Relaxed structures: ZnS

The crystal structure of ZnS was changed from P63mc to rocksalt, wurtzite or zinc blende. The composition was held, and the atoms and the lattice relaxed within each structure's symmetry.

ZnS (P63mc), started as P63mc, relaxed in TM (VASP):
{"group": "P6_3mc", "cell": {"a": 3.791, "c": 24.841}, "sites": [["S", "2a", 0, 0, 0.0939], ["S", "2b", "1/3", "2/3", 0.2184], ["S", "2b", "1/3", "2/3", 0.4687], ["S", "2b", "1/3", "2/3", 0.8435], ["Zn", "2a", 0, 0, 0.0008], ["Zn", "2b", "1/3", "2/3", 0.125], ["Zn", "2b", "1/3", "2/3", 0.375], ["Zn", "2b", "1/3", "2/3", 0.7499]]}

ZnS (Fm-3m), unstable to distortion according to a learned potential, relaxed in HSE06 (VASP):
{"group": "Fm-3m", "cell": {"a": 5.074}, "sites": [["S", "4b", 0, 0, 0.5], ["Zn", "4a", 0, 0, 0]]}

ZnS (Fm-3m), unstable to distortion according to a learned potential, relaxed in PBEsol+D3(BJ) (GPAW):
{"group": "Fm-3m", "cell": {"a": 4.96}, "sites": [["S", "4b", 0, 0, 0.5], ["Zn", "4a", 0, 0, 0]]}

ZnS (Fm-3m), unstable to distortion according to a learned potential, relaxed in TM (VASP):
{"group": "Fm-3m", "cell": {"a": 5.04}, "sites": [["S", "4b", 0, 0, 0.5], ["Zn", "4a", 0, 0, 0]]}

ZnS (P63mc), started as wurtzite, relaxed in TM (VASP):
{"group": "P6_3mc", "cell": {"a": 3.797, "c": 6.226}, "sites": [["S", "2b", "1/3", "2/3", 0.375], ["Zn", "2b", "1/3", "2/3", 0]]}
